Relaxed structures: ScMn2AlAs

In ScMn2AlAs, the spins of the Mn atoms were started parallel, alternating in sign from one plane of Mn to the next, or absent. Indices refer to the conventional cell of the ordered crystal (I4mm). The atoms, the lattice and the sizes of the moments relaxed in each state.

ScMn2AlAs (I4mm), spins ferromagnetic, relaxed in PBEsol (VASP):
{"group": "I4mm", "cell": {"a": 3.762, "c": 10.78}, "sites": [["Al", "2a", 0, 0, 0.6137], ["As", "2a", 0, 0, 0.3876], ["Mn", "4b", 0, 0.5, 0.2513], ["Sc", "2a", 0, 0, 0.9961]]}

ScMn2AlAs (I4mm), spins alternating (001) planes, relaxed in PBEsol (VASP):
{"group": "I4mm", "cell": {"a": 3.771, "c": 10.753}, "sites": [["Al", "2a", 0, 0, 0.6137], ["As", "2a", 0, 0, 0.387], ["Mn", "4b", 0, 0.5, 0.2513], ["Sc", "2a", 0, 0, 0.9967]]}

ScMn2AlAs (I4mm), spins alternating (100) planes, relaxed in PBEsol (VASP):
{"group": "I4mm", "cell": {"a": 3.74, "c": 10.97}, "sites": [["Al", "2a", 0, 0, 0.3872], ["As", "2a", 0, 0, 0.6099], ["Mn", "4b", 0, 0.5, 0.2474], ["Sc", "2a", 0, 0, 0.0081]]}

ScMn2AlAs (started in I4mm), spins alternating (110) planes, relaxed in PBEsol (VASP):
{"group": "Fmm2", "cell": {"a": 5.325, "b": 5.337, "c": 10.795}, "sites": [["Al", "4a", 0, 0, 0.3862], ["As", "4a", 0, 0, 0.6119], ["Mn", "8b", 0.25, 0.25, 0.2474], ["Sc", "4a", 0, 0, 0.0071]]}

ScMn2AlAs (I4mm), no spin, relaxed in PBEsol (VASP):
{"group": "I4mm", "cell": {"a": 3.754, "c": 10.532}, "sites": [["Al", "2a", 0, 0, 0.6167], ["As", "2a", 0, 0, 0.3842], ["Mn", "4b", 0, 0.5, 0.2534], ["Sc", "2a", 0, 0, 0.9923]]}
